Relaxed structures: Pb3Cd5S6Te2

One point defect at a time was put into Pb3Cd5S6Te2: Cd vacancy (site 4 of 5); Pb vacancy (next to 1 S and 3 Te). The perfect cell has 32 atoms. Its lattice was held, and the atoms relaxed.

Pb3Cd5S6Te2 (Cm), relaxed in HSE06:
{"group": "Cm", "cell": {"a": 29.695, "b": 4.284, "c": 7.343, "beta": 90.22}, "sites": [["Cd", "2a", 0.0013, 0, 0.6357], ["Cd", "2a", 0.1101, 0, 0.3047], ["Cd", "2a", 0.2615, 0, 0.4193], ["Cd", "2a", 0.3763, 0.5, 0.3949], ["Cd", "2a", 0.4949, 0, 0.1583], ["Pb", "2a", 0.1278, 0.5, 0.8235], ["Pb", "2a", 0.2646, 0.5, 0.9694], ["Pb", "2a", 0.3909, 0, 0.9145], ["S", "2a", 0.0797, 0.5, 0.1652], ["S", "2a", 0.0881, 0, 0.6357], ["S", "2a", 0.3373, 0, 0.273], ["S", "2a", 0.3575, 0.5, 0.7315], ["S", "2a", 0.4628, 0.5, 0.3154], ["S", "2a", 0.4806, 0, 0.8065], ["Te", "2a", 0.1975, 0, 0.0984], ["Te", "2a", 0.2228, 0.5, 0.6]]}

A neutral Cd vacancy (site 4 of 5) in Pb3Cd5S6Te2 (Cm), 32-atom cell, relaxed in HSE06:
31
Lattice="-2.7913 4.2841 6.7916 2.7913 4.2841 -6.7916 -13.7548 -2.1421 -5.5903" pbc="T T T"
Cd -8.989 2.266 -9.282
Te -6.185 2.144 -8.515
S -10.461 2.391 -7.218
Te -6.246 3.494 -6.112
Pb -9.679 4.398 -5.562
Pb -9.726 0.279 -5.53
Cd -4.724 1.152 -5.448
S 1.03 4.369 -5.321
S -11.933 0.101 -3.852
S -11.893 4.38 -3.811
S -3.556 4.789 -3.354
Te -8.736 2.178 -3.006
Cd 0.919 4.462 -2.796
Pb -6.843 -0.071 -2.369
Cd -11.52 2.207 -2.407
Pb -6.169 4.322 -2.057
Pb -2.703 2.491 -1.955
S 0.01 2.267 -1.798
S -0.207 6.551 -1.797
Pb -2.96 6.897 -1.724
S -13.135 2.234 -0.485
S -5.308 2.367 -0.278
S -5.519 6.078 -0.134
Cd -0.487 2.147 0.772
Cd -0.46 6.581 0.805
Cd -7.143 1.444 1.179
Cd -4.233 4.259 1.17
Te -9.311 3.284 1.51
S -1.735 4.35 1.519
S -5.828 4.659 3.203
Cd -1.735 4.35 4.131

A neutral Cd vacancy (site 4 of 5) in Pb3Cd5S6Te2 (Cm), 32-atom cell, relaxed in PBEsol:
31
Lattice="-2.7973 4.2391 6.6143 2.7973 4.2391 -6.6143 -13.6265 -2.1196 -5.3797" pbc="T T T"
Cd -8.878 2.259 -8.95
Te -6.1 2.06 -8.287
S -10.359 2.402 -6.93
Te -6.209 3.46 -5.876
Pb -9.595 0.295 -5.275
Cd -4.718 1.099 -5.301
S 1.013 4.335 -5.289
Pb -9.539 4.372 -5.247
S -11.828 0.139 -3.653
S -11.803 4.324 -3.604
S -3.467 4.705 -3.279
Cd 0.948 4.435 -2.777
Te -8.65 2.18 -2.734
Pb -6.722 -0.107 -2.173
Cd -11.416 2.198 -2.186
Pb -6.127 4.294 -2.118
Pb -2.672 2.457 -1.853
S 0.053 2.26 -1.825
S -0.184 6.493 -1.819
Pb -2.93 6.803 -1.61
S -13.06 2.24 -0.325
S -5.279 2.334 -0.321
S -5.519 6.043 -0.14
Cd -0.459 2.131 0.701
Cd -0.44 6.52 0.746
Cd -7.107 1.414 1.121
Cd -4.222 4.215 1.128
S -1.728 4.313 1.402
Te -9.29 3.183 1.512
S -5.824 4.571 3.125
Cd -1.723 4.311 3.982

A neutral Cd vacancy (site 4 of 5) in Pb3Cd5S6Te2 (Cm), 32-atom cell, relaxed in r2SCAN:
31
Lattice="-2.8165 4.2805 6.7421 2.8165 4.2805 -6.7421 -13.7615 -2.1402 -5.5013" pbc="T T T"
Cd -8.987 2.278 -9.163
Te -6.18 2.114 -8.451
S -10.472 2.425 -7.112
Te -6.262 3.477 -6.031
Pb -9.723 0.3 -5.439
Cd -4.728 1.134 -5.386
Pb -9.675 4.424 -5.437
S 1.029 4.382 -5.347
S -11.946 0.123 -3.775
S -11.918 4.376 -3.723
S -3.514 4.753 -3.319
Te -8.734 2.18 -2.874
Cd 0.929 4.481 -2.818
Pb -6.82 -0.1 -2.301
Cd -11.517 2.213 -2.306
Pb -6.161 4.31 -2.057
Pb -2.692 2.476 -1.888
S 0.042 2.283 -1.831
S -0.191 6.562 -1.82
Pb -2.952 6.871 -1.661
S -13.17 2.254 -0.416
S -5.321 2.345 -0.262
S -5.537 6.078 -0.107
Cd -0.475 2.156 0.732
Cd -0.46 6.585 0.779
Cd -7.172 1.417 1.178
Cd -4.256 4.24 1.19
Te -9.342 3.253 1.51
S -1.743 4.355 1.462
S -5.861 4.63 3.215
Cd -1.745 4.358 4.07

A neutral Pb vacancy (next to 1 S and 3 Te) in Pb3Cd5S6Te2 (Cm), 32-atom cell, relaxed in HSE06:
31
Lattice="-2.7913 4.2841 6.7916 2.7913 4.2841 -6.7916 -13.7548 -2.1421 -5.5903" pbc="T T T"
Cd -8.778 2.198 -9.026
Cd -12.718 2.145 -7.969
S -10.351 2.171 -7.023
Cd -4.885 2.047 -6.779
Cd -1.57 4.269 -5.724
Pb -9.826 0.005 -5.27
Pb -9.722 4.285 -5.18
Te -5.503 4.288 -5.078
S 0.898 4.263 -5.02
S -3.407 4.277 -3.877
S -12.136 0.003 -3.593
S -11.972 4.286 -3.602
Pb -6.651 -0.001 -2.874
Te -8.72 6.374 -2.656
Te -8.714 2.198 -2.647
Cd -11.565 2.09 -2.228
Pb -2.932 2.173 -2.001
Pb -2.925 6.369 -1.987
S -0.146 2.142 -1.561
S -0.134 6.436 -1.562
Cd -15.498 2.149 -1.179
S -13.13 2.119 -0.217
Cd -7.655 2.242 0.015
S -5.097 2.187 -0.003
S -5.118 6.373 -0.02
Te -9.35 4.281 0.934
Cd -0.661 2.152 0.991
Cd -0.55 6.425 0.987
Cd -4.404 4.292 1.332
S -1.867 4.314 1.797
S -6.039 4.265 3.314

A neutral Pb vacancy (next to 1 S and 3 Te) in Pb3Cd5S6Te2 (Cm), 32-atom cell, relaxed in PBEsol:
31
Lattice="-2.7973 4.2391 6.6143 2.7973 4.2391 -6.6143 -13.6265 -2.1196 -5.3797" pbc="T T T"
Cd -8.657 2.153 -8.721
Cd -12.533 2.117 -7.839
S -10.248 2.123 -6.778
Cd -4.917 2.089 -6.412
Cd -1.547 4.224 -5.609
S 0.939 4.207 -5.062
Pb -9.728 0.002 -4.953
Pb -9.579 4.232 -5.039
Te -5.443 4.253 -4.61
S -3.215 4.242 -3.627
S -11.841 4.233 -3.49
S -12.079 0.003 -3.404
Pb -6.546 -0.003 -2.615
Te -8.638 2.191 -2.492
Te -8.646 6.288 -2.502
Cd -11.446 2.082 -2.093
Pb -2.87 2.094 -1.845
Pb -2.86 6.37 -1.818
S -0.085 2.121 -1.671
S -0.074 6.36 -1.687
Cd -15.319 2.125 -1.213
S -13.035 2.112 -0.146
S -5.163 2.154 -0.017
S -5.196 6.322 -0.037
Cd -7.683 2.171 0.203
Cd -0.64 2.14 0.841
Cd -0.491 6.343 0.836
Te -9.344 4.24 1.012
Cd -4.42 4.254 1.268
S -1.872 4.278 1.589
S -6.089 4.221 3.192

A neutral Pb vacancy (next to 1 S and 3 Te) in Pb3Cd5S6Te2 (Cm), 32-atom cell, relaxed in r2SCAN:
31
Lattice="-2.8165 4.2805 6.7421 2.8165 4.2805 -6.7421 -13.7615 -2.1402 -5.5013" pbc="T T T"
Cd -8.754 2.191 -8.914
Cd -12.68 2.142 -7.992
S -10.359 2.163 -6.941
Cd -4.943 2.076 -6.573
Cd -1.56 4.263 -5.728
Pb -9.857 0.005 -5.15
Pb -9.713 4.279 -5.133
S 0.937 4.252 -5.126
Te -5.454 4.288 -4.756
S -3.244 4.275 -3.735
S -11.974 4.279 -3.564
S -12.188 0.005 -3.511
Pb -6.651 -0.001 -2.72
Te -8.732 2.197 -2.527
Te -8.738 6.367 -2.539
Cd -11.567 2.093 -2.159
Pb -2.9 2.129 -1.91
Pb -2.893 6.406 -1.888
S -0.099 2.147 -1.663
S -0.09 6.422 -1.676
Cd -15.495 2.147 -1.234
S -13.17 2.121 -0.181
S -5.185 2.182 0.001
S -5.215 6.371 -0.019
Cd -7.732 2.216 0.172
Cd -0.649 2.161 0.884
Cd -0.508 6.409 0.877
Te -9.425 4.279 1.027
Cd -4.445 4.291 1.3
S -1.88 4.319 1.658
S -6.073 4.259 3.284
